Relaxed structures: ScPdSi

Films of ScPdSi with (001) faces were cut to different thicknesses. Each has the bulk's composition, and bare surfaces. The in-plane lattice was held at the bulk's, and all atoms relaxed.

ScPdSi (Pnma), relaxed in r2SCAN:
{"group": "Pnma", "cell": {"a": 6.575, "b": 4.076, "c": 7.403}, "sites": [["Pd", "4c", 0.1721, 0.25, 0.4266], ["Sc", "4c", 0.008, 0.25, 0.8053], ["Si", "4c", 0.2164, 0.75, 0.6063]]}

ScPdSi (Pnma), relaxed in r2SCAN+SOC:
{"group": "Pnma", "cell": {"a": 6.575, "b": 4.079, "c": 7.399}, "sites": [["Pd", "4c", 0.1727, 0.25, 0.4263], ["Sc", "4c", 0.0077, 0.25, 0.805], ["Si", "4c", 0.216, 0.75, 0.6059]]}

The (001) surface of ScPdSi (Pnma), 3.7 Å film, relaxed in r2SCAN:
6
Lattice="6.5759 0 0 0 4.0746 0 0 0 15.7762" pbc="T T F"
Sc 3.117 3.056 6.727
Si 5.137 1.019 6.962
Pd 0.97 1.019 7.666
Pd 5.606 3.056 8.11
Si 1.439 3.056 8.814
Sc 3.458 1.019 9.049

The (001) surface of ScPdSi (Pnma), 3.7 Å film, relaxed in PBEsol:
6
Lattice="6.5084 0 0 0 3.9742 0 0 0 15.7762" pbc="T T F"
Sc 3.034 2.981 6.728
Si 5.087 0.994 6.915
Pd 0.97 0.994 7.651
Pd 5.538 2.981 8.126
Si 1.421 2.981 8.862
Sc 3.475 0.994 9.048

The (001) surface of ScPdSi (Pnma), 3.7 Å film, relaxed in r2SCAN+SOC:
6
Lattice="6.5753 0 0 0 4.0733 0 0 0 15.7762" pbc="T T F"
Sc 3.116 3.055 6.727
Si 5.136 1.018 6.96
Pd 0.969 1.018 7.666
Pd 5.606 3.055 8.11
Si 1.439 3.055 8.816
Sc 3.459 1.018 9.05

The (001) surface of ScPdSi (Pnma), 7.5 Å film, relaxed in r2SCAN:
12
Lattice="6.5759 0 0 0 4.0746 0 0 0 19.5102" pbc="T T F"
Sc 3.214 3.056 6.694
Si 5.138 1.019 7.073
Pd 0.971 1.019 7.541
Pd 5.555 3.056 8.413
Si 1.46 3.056 8.757
Sc 3.39 1.019 9.227
Sc 0.102 1.019 10.283
Si 4.748 3.056 10.754
Pd 2.267 3.056 11.097
Pd 4.259 1.019 11.969
Si 1.85 1.019 12.437
Sc 6.502 3.056 12.816

The (001) surface of ScPdSi (Pnma), 7.5 Å film, relaxed in PBEsol:
12
Lattice="6.5084 0 0 0 3.9742 0 0 0 19.5102" pbc="T T F"
Sc 3.112 2.981 6.669
Si 5.096 0.994 7.02
Pd 0.972 0.994 7.521
Pd 5.502 2.981 8.383
Si 1.457 2.981 8.79
Sc 3.385 0.994 9.189
Sc 0.131 0.994 10.321
Si 4.711 2.981 10.72
Pd 2.248 2.981 11.128
Pd 4.226 0.994 11.989
Si 1.841 0.994 12.49
Sc 6.367 2.981 12.841

The (001) surface of ScPdSi (Pnma), 7.5 Å film, relaxed in r2SCAN+SOC:
12
Lattice="6.5753 0 0 0 4.0733 0 0 0 19.5102" pbc="T T F"
Sc 3.212 3.055 6.693
Si 5.138 1.018 7.072
Pd 0.971 1.018 7.541
Pd 5.555 3.055 8.412
Si 1.46 3.055 8.757
Sc 3.39 1.018 9.226
Sc 0.103 1.018 10.284
Si 4.747 3.055 10.753
Pd 2.267 3.055 11.098
Pd 4.259 1.018 11.97
Si 1.85 1.018 12.439
Sc 6.5 3.055 12.817

The (001) surface of ScPdSi (Pnma), 11.2 Å film, relaxed in r2SCAN:
18
Lattice="6.5759 0 0 0 4.0746 0 0 0 23.2442" pbc="T T F"
Sc 3.213 3.056 6.721
Si 5.102 1.019 7.108
Pd 0.944 1.019 7.56
Pd 5.525 3.056 8.42
Si 1.456 3.056 8.769
Sc 3.365 1.019 9.298
Sc 0.062 1.019 10.254
Si 4.722 3.056 10.782
Pd 2.192 3.056 11.113
Pd 4.383 1.019 12.131
Si 1.853 1.019 12.462
Sc 6.514 3.056 12.99
Sc 3.211 3.056 13.947
Si 5.12 1.019 14.476
Pd 1.05 1.019 14.824
Pd 5.632 3.056 15.684
Si 1.474 3.056 16.137
Sc 3.363 1.019 16.523

The (001) surface of ScPdSi (Pnma), 11.2 Å film, relaxed in PBEsol:
18
Lattice="6.5084 0 0 0 3.9742 0 0 0 23.2442" pbc="T T F"
Sc 3.127 2.981 6.684
Si 5.075 0.994 7.04
Pd 0.959 0.994 7.527
Pd 5.488 2.981 8.384
Si 1.463 2.981 8.791
Sc 3.374 0.994 9.248
Sc 0.103 0.994 10.282
Si 4.705 2.981 10.739
Pd 2.22 2.981 11.127
Pd 4.288 0.994 12.117
Si 1.803 0.994 12.505
Sc 6.406 2.981 12.962
Sc 3.134 2.981 13.996
Si 5.046 0.994 14.453
Pd 1.02 0.994 14.86
Pd 5.549 2.981 15.717
Si 1.433 2.981 16.204
Sc 3.382 0.994 16.561

The (001) surface of ScPdSi (Pnma), 11.2 Å film, relaxed in r2SCAN+SOC:
18
Lattice="6.5753 0 0 0 4.0733 0 0 0 23.2442" pbc="T T F"
Sc 3.211 3.055 6.72
Si 5.102 1.018 7.106
Pd 0.943 1.018 7.559
Pd 5.525 3.055 8.419
Si 1.455 3.055 8.769
Sc 3.365 1.018 9.297
Sc 0.062 1.018 10.255
Si 4.722 3.055 10.782
Pd 2.192 3.055 11.114
Pd 4.383 1.018 12.131
Si 1.854 1.018 12.462
Sc 6.513 3.055 12.99
Sc 3.21 3.055 13.947
Si 5.12 1.018 14.475
Pd 1.05 1.018 14.825
Pd 5.632 3.055 15.685
Si 1.473 3.055 16.138
Sc 3.365 1.018 16.525

The (001) surface of ScPdSi (Pnma), 14.9 Å film, relaxed in r2SCAN:
24
Lattice="6.5759 0 0 0 4.0746 0 0 0 26.9782" pbc="T T F"
Sc 3.248 3.056 6.739
Si 5.122 1.019 7.125
Pd 0.955 1.019 7.578
Pd 5.537 3.056 8.442
Si 1.478 3.056 8.769
Sc 3.379 1.019 9.307
Sc 0.073 1.019 10.271
Si 4.733 3.056 10.802
Pd 2.21 3.056 11.124
Pd 4.377 1.019 12.137
Si 1.838 1.019 12.474
Sc 6.504 3.056 13.049
Sc 3.216 3.056 13.929
Si 5.126 1.019 14.504
Pd 1.089 1.019 14.841
Pd 5.498 3.056 15.854
Si 1.445 3.056 16.176
Sc 3.361 1.019 16.708
Sc 0.091 1.019 17.671
Si 4.766 3.056 18.21
Pd 2.249 3.056 18.536
Pd 4.243 1.019 19.401
Si 1.834 1.019 19.853
Sc 6.536 3.056 20.239

The (001) surface of ScPdSi (Pnma), 14.9 Å film, relaxed in PBEsol:
24
Lattice="6.5084 0 0 0 3.9742 0 0 0 26.9782" pbc="T T F"
Sc 3.147 2.981 6.692
Si 5.088 0.994 7.045
Pd 0.964 0.994 7.533
Pd 5.494 2.981 8.39
Si 1.475 2.981 8.788
Sc 3.38 0.994 9.245
Sc 0.108 0.994 10.285
Si 4.707 2.981 10.746
Pd 2.229 2.981 11.131
Pd 4.281 0.994 12.11
Si 1.786 0.994 12.508
Sc 6.392 2.981 13.007
Sc 3.138 2.981 13.972
Si 5.04 0.994 14.47
Pd 1.027 0.994 14.868
Pd 5.483 2.981 15.848
Si 1.453 2.981 16.232
Sc 3.362 0.994 16.694
Sc 0.125 0.994 17.734
Si 4.729 2.981 18.19
Pd 2.24 2.981 18.588
Pd 4.219 0.994 19.445
Si 1.834 0.994 19.933
Sc 6.402 2.981 20.286

The (001) surface of ScPdSi (Pnma), 14.9 Å film, relaxed in r2SCAN+SOC:
24
Lattice="6.5753 0 0 0 4.0733 0 0 0 26.9782" pbc="T T F"
Sc 3.246 3.055 6.738
Si 5.122 1.018 7.123
Pd 0.954 1.018 7.577
Pd 5.536 3.055 8.441
Si 1.477 3.055 8.769
Sc 3.379 1.018 9.306
Sc 0.074 1.018 10.271
Si 4.733 3.055 10.802
Pd 2.21 3.055 11.124
Pd 4.378 1.018 12.137
Si 1.839 1.018 12.474
Sc 6.504 3.055 13.049
Sc 3.216 3.055 13.929
Si 5.127 1.018 14.504
Pd 1.09 1.018 14.841
Pd 5.497 3.055 15.854
Si 1.445 3.055 16.176
Sc 3.362 1.018 16.707
Sc 0.091 1.018 17.672
Si 4.765 3.055 18.209
Pd 2.249 3.055 18.537
Pd 4.242 1.018 19.401
Si 1.835 1.018 19.855
Sc 6.534 3.055 20.24
